Tetragonal PdAu2Zn5 from first principles

The starting structure is a calculated one from the Alexandria database (agm003471167).

VASP relaxed the cell in r2SCAN, with PBE PAW potentials (Zn, Pd, Au), a 450 eV cutoff, Gaussian smearing of 0.1 eV.

Computing times, on virtual CPUs of a shared Intel Xeon server
Method | k-points | One run
r2SCAN (VASP) | 10×10×10 | 3.3 min on 6 CPUs
OFR2 (VASP) | 10×10×10 | 2.4 min on 4 CPUs
LAK (VASP) | 10×10×10 | 7.6 min on 4 CPUs
One run is the wall time to compute the 8-atom cell from scratch, at fixed geometry with those k-points, plus any analysis of its bands, orbitals and charges, which differs between methods.

The density of states is a broadened average over interpolated bands, and can be 20% or more from the value at the Fermi level itself. The k-mesh alone can make changes of about 3% in the density of states, so its trend here is hardly resolved.

The crystal is tetragonal (I4/mmm). Its primitive cell in POSCAR format:
PdAu2Zn5
1.0
0 -4.2127 0
-4.2127 0 0
2.1064 -2.1064 -6.6927
Zn Pd Au
5 1 2
Direct
0.5 0.5 0
0.6201 0.8799 0.7597
0.3799 0.1201 0.2403
0.1201 0.3799 0.7597
0.8799 0.6201 0.2403
0 0 0
0.2451 0.7549 0.5099
0.7549 0.2451 0.4901

Formation energy (eV/atom): r2SCAN gives −0.265
Volume per atom (Å³): r2SCAN gives 14.85
Density of states at E_F (states/eV per atom): r2SCAN gives 0.21

It has no band gap in r2SCAN. The machine-learned potential MACE-MPA-0 has no result, as it relaxes the crystal to another structure.